Relaxed structures: PdTeSe

A uniaxial stress strained PdTeSe along [010]. Positive strain is tensile. Indices refer to the conventional cell of the ordered crystal (C2/m). On the hexagonal axes of the simpler crystal in which Se and Te aren't told apart, [010] is of the type <11-20>. The atoms and the rest of the lattice relaxed, so that the only stress is the imposed one.

PdTeSe (C2/m), -1.5% uniaxial strain along [010], relaxed in PBE (VASP):
{"group": "C2/m", "cell": {"a": 12.087, "b": 3.894, "c": 6.902, "beta": 123.1}, "sites": [["Pd", "4i", 0.2477, 0, 0.2576], ["Se", "4i", 0.1196, 0.5, 0.2985], ["Te", "4i", 0.1148, 0, 0.7929]]}

PdTeSe (C2/m), -0.75% uniaxial strain along [010], relaxed in PBE (VASP):
{"group": "C2/m", "cell": {"a": 12.042, "b": 3.924, "c": 6.882, "beta": 122.99}, "sites": [["Pd", "4i", 0.2477, 0, 0.2577], ["Se", "4i", 0.1198, 0.5, 0.2975], ["Te", "4i", 0.1152, 0, 0.7923]]}

PdTeSe (C2/m), +0.75% uniaxial strain along [010], relaxed in PBE (VASP):
{"group": "C2/m", "cell": {"a": 11.948, "b": 3.983, "c": 6.844, "beta": 122.76}, "sites": [["Pd", "4i", 0.2476, 0, 0.2579], ["Se", "4i", 0.1201, 0.5, 0.296], ["Te", "4i", 0.1159, 0, 0.7912]]}

PdTeSe (C2/m), +1.5% uniaxial strain along [010], relaxed in PBE (VASP):
{"group": "C2/m", "cell": {"a": 11.899, "b": 4.012, "c": 6.827, "beta": 122.65}, "sites": [["Pd", "4i", 0.2476, 0, 0.2579], ["Se", "4i", 0.1202, 0.5, 0.2954], ["Te", "4i", 0.1162, 0, 0.7908]]}

PdTeSe (C2/m), +1.5% uniaxial strain along [010], other dimensions held, relaxed in PBE (VASP):
{"group": "C2/m", "cell": {"a": 11.996, "b": 4.012, "c": 6.863, "beta": 122.88}, "sites": [["Pd", "4i", 0.2477, 0, 0.2578], ["Se", "4i", 0.1213, 0.5, 0.2961], ["Te", "4i", 0.1171, 0, 0.791]]}
